Relaxed structures: KCo2Se2

In KCo2Se2 at 1.5 GPa, every Co atom was replaced by Fe or Cu. Each began in the structure of KCo2Se2, and the atoms and the lattice relaxed at 1.5 GPa within its symmetry.

KCo2Se2 (I4/mmm), at 1.5 GPa, spin-polarized, relaxed in RPBE (SIESTA) (doubtful):
{"group": "I4/mmm", "cell": {"a": 3.82, "c": 14.271}, "sites": [["Co", "4d", 0, 0.5, 0.25], ["K", "2a", 0, 0, 0], ["Se", "4e", 0, 0, 0.3604]]}

KFe2Se2 (I4/mmm), at 1.5 GPa, relaxed in RPBE (SIESTA) (doubtful):
{"group": "I4/mmm", "cell": {"a": 3.862, "c": 13.269}, "sites": [["Fe", "4d", 0, 0.5, 0.25], ["K", "2a", 0, 0, 0], ["Se", "4e", 0, 0, 0.3519]]}

KCu2Se2 (I4/mmm), at 1.5 GPa, relaxed in PBE (VASP):
{"group": "I4/mmm", "cell": {"a": 3.945, "c": 13.662}, "sites": [["Cu", "4d", 0, 0.5, 0.25], ["K", "2a", 0, 0, 0], ["Se", "4e", 0, 0, 0.3582]]}

KCu2Se2 (I4/mmm), at 1.5 GPa, relaxed in RPBE (SIESTA):
{"group": "I4/mmm", "cell": {"a": 4.044, "c": 13.57}, "sites": [["Cu", "4d", 0, 0.5, 0.25], ["K", "2a", 0, 0, 0], ["Se", "4e", 0, 0, 0.3602]]}
